Trigonal Li2PbMnCl6 from first principles

Li2PbMnCl6 was built from Ag2PbMnCl6 (R3) by replacing Ag by Li.

How was it computed?
We optimised the atoms and lattice with plane-wave HSE06, keeping the symmetry. For comparison we relaxed it with r2SCAN and the machine-learned potential PET-OMat-S.

Computing times, on virtual CPUs of a shared AMD EPYC server
Method | k-points | One run
HSE06 | 3×3×3 | 71 s on 2 CPUs
r2SCAN | 5×5×5 | 1.9 min on 1 CPU
r2SCAN+rVV10 | 5×5×5 | 83 s on 2 CPUs
HISS | 3×3×3 | 85 s on 2 CPUs
PET-OMat-S | n/a | under 1 s on 1 CPU
PBEsol+DMFT (w2dynamics) | 6×6×6 | not given
One run is the wall time to compute the 10-atom cell from scratch, at fixed geometry with those k-points, plus any analysis of its bands, orbitals and charges, which differs between methods. Semilocal runs correct the energies, forces and stresses of HSE06 and HISS for a coarse k-mesh, and a single run's time leaves them out. DMFT's k-points and times are for primitive cells, which can have fewer atoms, and one run covers its bands and all the iterations of its loop.

Spin-orbit coupling is left out of the properties listed below, though the crystal holds Pb. The formation energy's elemental references include antiferromagnetic fcc Mn. The HSE06 k-mesh is coarse, which can put its gap about 0.05 eV off. Bulk Li2PbMnCl6 was computed with parallel spins. At its relaxed geometry under PBEsol, the lower of two antiparallel starts ends within 15 meV per magnetic atom, so the true order is left open.

Where are the atoms?
The crystal is trigonal (R-3). Its primitive cell in extended XYZ format, in Å:
10
Lattice="3.2307 1.8653 6.7492 -3.2307 1.8653 6.7492 0 -3.7305 6.7492" pbc="T T T"
Cl 2.201 0.014 11.46
Cl -1.089 -1.913 11.46
Cl -1.112 1.899 11.46
Cl 1.089 -1.818 7.527
Cl -2.118 -0.034 7.527
Cl 1.03 1.852 7.527
Mn 0 0 6.119
Li 0 0 19.898
Li 0 0 12.587
Pb 0 0 16.243

What does the calculation predict?
Property | HSE06 | r2SCAN | PET-OMat-S
Band gap (eV) | 4.30 | 3.09 | n/a
Formation energy (eV/atom) | −1.619 | −1.715 | −1.568
Spin moment per atom (μB) | 0.50 | 0.50 | n/a
Volume per atom (Å³) | 24.40 | 24.07 | 24.57

PBEsol in a DFT program disagrees on the band gap, giving 1.79 eV. Dynamical mean-field theory (PBEsol+DMFT in w2dynamics; U = 6.8 eV and J = 0.76 eV on Mn d; a static U of 4 eV on Cl p) describes the paramagnet at 600 K. Such results depend on U and J, and a gap is typically 0.6 eV off. The paramagnet is an insulator, whose states are 41% Mn d just below the gap and 1% just above. It has a gap of about 4.1 eV and unscreened d moments of up to 4.9 μB.

What is known of its stability?
At 0 K, PBEsol in a DFT program finds no imaginary vibration at the zone centre.